Relaxed structures: BaZn6Si2

In BaZn6Si2, one Zn atom in 24 (12-fold site) was replaced by Ag, Cd or Hg. All runs used one cell of 36 atoms, in which the atoms and the lattice relaxed.

BaZn6Si2 (P4/mmm), relaxed in r2SCAN:
{"group": "P4/mmm", "cell": {"a": 4.166, "c": 9.316}, "sites": [["Ba", "1a", 0, 0, 0], ["Si", "2h", 0.5, 0.5, 0.1692], ["Zn", "1b", 0, 0, 0.5], ["Zn", "1d", 0.5, 0.5, 0.5], ["Zn", "4i", 0, 0.5, 0.3163]]}

BaZn6Si2 (P4/mmm), relaxed in PBEsol:
{"group": "P4/mmm", "cell": {"a": 4.16, "c": 8.952}, "sites": [["Ba", "1a", 0, 0, 0], ["Si", "2h", 0.5, 0.5, 0.1515], ["Zn", "1b", 0, 0, 0.5], ["Zn", "1d", 0.5, 0.5, 0.5], ["Zn", "4i", 0, 0.5, 0.3096]]}

BaZn6Si2 (P4/mmm), relaxed in r2SCAN+D4:
{"group": "P4/mmm", "cell": {"a": 4.15, "c": 9.24}, "sites": [["Ba", "1a", 0, 0, 0], ["Si", "2h", 0.5, 0.5, 0.1666], ["Zn", "1b", 0, 0, 0.5], ["Zn", "1d", 0.5, 0.5, 0.5], ["Zn", "4i", 0, 0.5, 0.3154]]}

BaZn6Si2 (P4/mmm), relaxed in HSE12s:
{"group": "P4/mmm", "cell": {"a": 4.242, "c": 9.211}, "sites": [["Ba", "1a", 0, 0, 0], ["Si", "2h", 0.5, 0.5, 0.1458], ["Zn", "1b", 0, 0, 0.5], ["Zn", "1d", 0.5, 0.5, 0.5], ["Zn", "4i", 0, 0.5, 0.3023]]}

BaZn6Si2 (P4/mmm), relaxed in HSE06:
{"group": "P4/mmm", "cell": {"a": 4.224, "c": 9.19}, "sites": [["Ba", "1a", 0, 0, 0], ["Si", "2h", 0.5, 0.5, 0.1482], ["Zn", "1b", 0, 0, 0.5], ["Zn", "1d", 0.5, 0.5, 0.5], ["Zn", "4i", 0, 0.5, 0.3043]]}

Ag substituting for Zn (12-fold site) in BaZn6Si2 (P4/mmm), 1 in 24, relaxed in r2SCAN:
{"group": "I4/mmm", "cell": {"a": 8.282, "c": 19.009}, "sites": [["Ag", "2a", 0, 0, 0], ["Ba", "4d", 0, 0.5, 0.25], ["Ba", "4e", 0, 0, 0.2483], ["Si", "16m", 0.2493, 0.2493, 0.3361], ["Zn", "2b", 0, 0, 0.5], ["Zn", "4c", 0, 0.5, 0], ["Zn", "8h", 0.2491, 0.2491, 0], ["Zn", "16n", 0, 0.249, 0.4085], ["Zn", "16n", 0, 0.2562, 0.0931]]}

Ag substituting for Zn (12-fold site) in BaZn6Si2 (P4/mmm), 1 in 24, relaxed in PBEsol:
{"group": "I4/mmm", "cell": {"a": 8.299, "c": 18.031}, "sites": [["Ag", "2a", 0, 0, 0], ["Ba", "4d", 0, 0.5, 0.25], ["Ba", "4e", 0, 0, 0.249], ["Si", "16m", 0.2493, 0.2493, 0.3249], ["Zn", "2b", 0, 0, 0.5], ["Zn", "4c", 0, 0.5, 0], ["Zn", "8h", 0.2492, 0.2492, 0], ["Zn", "16n", 0, 0.2494, 0.4042], ["Zn", "16n", 0, 0.2528, 0.0974]]}

Ag substituting for Zn (12-fold site) in BaZn6Si2 (P4/mmm), 1 in 24, relaxed in r2SCAN+D4:
{"group": "I4/mmm", "cell": {"a": 8.254, "c": 18.862}, "sites": [["Ag", "2a", 0, 0, 0], ["Ba", "4d", 0, 0.5, 0.25], ["Ba", "4e", 0, 0, 0.2484], ["Si", "16m", 0.2493, 0.2493, 0.3352], ["Zn", "2b", 0, 0, 0.5], ["Zn", "4c", 0, 0.5, 0], ["Zn", "8h", 0.2494, 0.2494, 0], ["Zn", "16n", 0, 0.2491, 0.4081], ["Zn", "16n", 0, 0.2558, 0.0935]]}

Ag substituting for Zn (12-fold site) in BaZn6Si2 (P4/mmm), 1 in 24, relaxed in HSE06:
{"group": "I4/mmm", "cell": {"a": 8.447, "c": 18.412}, "sites": [["Ag", "2a", 0, 0, 0], ["Ba", "4d", 0, 0.5, 0.25], ["Ba", "4e", 0, 0, 0.2492], ["Si", "16m", 0.2495, 0.2495, 0.3233], ["Zn", "2b", 0, 0, 0.5], ["Zn", "4c", 0, 0.5, 0], ["Zn", "8h", 0.2497, 0.2497, 0], ["Zn", "16n", 0, 0.2496, 0.4018], ["Zn", "16n", 0, 0.2512, 0.0995]]}

Cd substituting for Zn (12-fold site) in BaZn6Si2 (P4/mmm), 1 in 24, relaxed in r2SCAN:
{"group": "I4/mmm", "cell": {"a": 8.364, "c": 18.667}, "sites": [["Ba", "4d", 0, 0.5, 0.25], ["Ba", "4e", 0, 0, 0.2473], ["Cd", "2a", 0, 0, 0], ["Si", "16m", 0.2495, 0.2495, 0.3333], ["Zn", "2b", 0, 0, 0.5], ["Zn", "4c", 0, 0.5, 0], ["Zn", "8h", 0.2479, 0.2479, 0.5], ["Zn", "16n", 0, 0.2478, 0.4074], ["Zn", "16n", 0, 0.2648, 0.0948]]}

Cd substituting for Zn (12-fold site) in BaZn6Si2 (P4/mmm), 1 in 24, relaxed in PBEsol:
{"group": "I4/mmm", "cell": {"a": 8.343, "c": 17.997}, "sites": [["Ba", "4d", 0, 0.5, 0.25], ["Ba", "4e", 0, 0, 0.2475], ["Cd", "2a", 0, 0, 0], ["Si", "16m", 0.2494, 0.2494, 0.3248], ["Zn", "2b", 0, 0, 0.5], ["Zn", "4c", 0, 0.5, 0], ["Zn", "8h", 0.2476, 0.2476, 0.5], ["Zn", "16n", 0, 0.248, 0.404], ["Zn", "16n", 0, 0.262, 0.0979]]}

Cd substituting for Zn (12-fold site) in BaZn6Si2 (P4/mmm), 1 in 24, relaxed in r2SCAN+D4:
{"group": "I4/mmm", "cell": {"a": 8.344, "c": 18.431}, "sites": [["Ba", "4d", 0, 0.5, 0.25], ["Ba", "4e", 0, 0, 0.2473], ["Cd", "2a", 0, 0, 0], ["Si", "16m", 0.2495, 0.2495, 0.3312], ["Zn", "2b", 0, 0, 0.5], ["Zn", "4c", 0, 0.5, 0], ["Zn", "8h", 0.2477, 0.2477, 0.5], ["Zn", "16n", 0, 0.2478, 0.4067], ["Zn", "16n", 0, 0.264, 0.0954]]}

Cd substituting for Zn (12-fold site) in BaZn6Si2 (P4/mmm), 1 in 24, relaxed in HSE06:
{"group": "I4/mmm", "cell": {"a": 8.472, "c": 18.462}, "sites": [["Ba", "4d", 0, 0.5, 0.25], ["Ba", "4e", 0, 0, 0.2477], ["Cd", "2a", 0, 0, 0], ["Si", "16m", 0.2495, 0.2495, 0.3231], ["Zn", "2b", 0, 0, 0.5], ["Zn", "4c", 0, 0.5, 0], ["Zn", "8h", 0.2461, 0.2461, 0.5], ["Zn", "16n", 0, 0.2477, 0.4013], ["Zn", "16n", 0, 0.2596, 0.1006]]}

Hg substituting for Zn (12-fold site) in BaZn6Si2 (P4/mmm), 1 in 24, relaxed in r2SCAN:
{"group": "I4/mmm", "cell": {"a": 8.366, "c": 18.714}, "sites": [["Ba", "4d", 0, 0.5, 0.25], ["Ba", "4e", 0, 0, 0.248], ["Hg", "2a", 0, 0, 0], ["Si", "16m", 0.2496, 0.2496, 0.334], ["Zn", "2b", 0, 0, 0.5], ["Zn", "4c", 0, 0.5, 0], ["Zn", "8h", 0.245, 0.245, 0.5], ["Zn", "16n", 0, 0.2482, 0.4074], ["Zn", "16n", 0, 0.2642, 0.0943]]}

Hg substituting for Zn (12-fold site) in BaZn6Si2 (P4/mmm), 1 in 24, relaxed in PBEsol:
{"group": "I4/mmm", "cell": {"a": 8.357, "c": 17.961}, "sites": [["Ba", "4d", 0, 0.5, 0.25], ["Ba", "4e", 0, 0, 0.2482], ["Hg", "2a", 0, 0, 0], ["Si", "16m", 0.2494, 0.2494, 0.3249], ["Zn", "2b", 0, 0, 0.5], ["Zn", "4c", 0, 0.5, 0], ["Zn", "8h", 0.2455, 0.2455, 0.5], ["Zn", "16n", 0, 0.2483, 0.4039], ["Zn", "16n", 0, 0.2618, 0.0977]]}

Hg substituting for Zn (12-fold site) in BaZn6Si2 (P4/mmm), 1 in 24, relaxed in r2SCAN+D4:
{"group": "I4/mmm", "cell": {"a": 8.341, "c": 18.518}, "sites": [["Ba", "4d", 0, 0.5, 0.25], ["Ba", "4e", 0, 0, 0.2482], ["Hg", "2a", 0, 0, 0], ["Si", "16m", 0.2496, 0.2496, 0.3322], ["Zn", "2b", 0, 0, 0.5], ["Zn", "4c", 0, 0.5, 0], ["Zn", "8h", 0.2453, 0.2453, 0.5], ["Zn", "16n", 0, 0.2482, 0.4069], ["Zn", "16n", 0, 0.2635, 0.095]]}

Hg substituting for Zn (12-fold site) in BaZn6Si2 (P4/mmm), 1 in 24, relaxed in HSE12s:
{"group": "I4/mmm", "cell": {"a": 8.507, "c": 18.509}, "sites": [["Ba", "4d", 0, 0.5, 0.25], ["Ba", "4e", 0, 0, 0.2489], ["Hg", "2a", 0, 0, 0], ["Si", "16m", 0.2495, 0.2495, 0.3224], ["Zn", "2b", 0, 0, 0.5], ["Zn", "4c", 0, 0.5, 0], ["Zn", "8h", 0.2445, 0.2445, 0.5], ["Zn", "16n", 0, 0.2487, 0.4004], ["Zn", "16n", 0, 0.2576, 0.101]]}

Hg substituting for Zn (12-fold site) in BaZn6Si2 (P4/mmm), 1 in 24, relaxed in HSE06:
{"group": "I4/mmm", "cell": {"a": 8.475, "c": 18.458}, "sites": [["Ba", "4d", 0, 0.5, 0.25], ["Ba", "4e", 0, 0, 0.2486], ["Hg", "2a", 0, 0, 0], ["Si", "16m", 0.2495, 0.2495, 0.323], ["Zn", "2b", 0, 0, 0.5], ["Zn", "4c", 0, 0.5, 0], ["Zn", "8h", 0.2444, 0.2444, 0.5], ["Zn", "16n", 0, 0.2485, 0.401], ["Zn", "16n", 0, 0.2585, 0.1004]]}
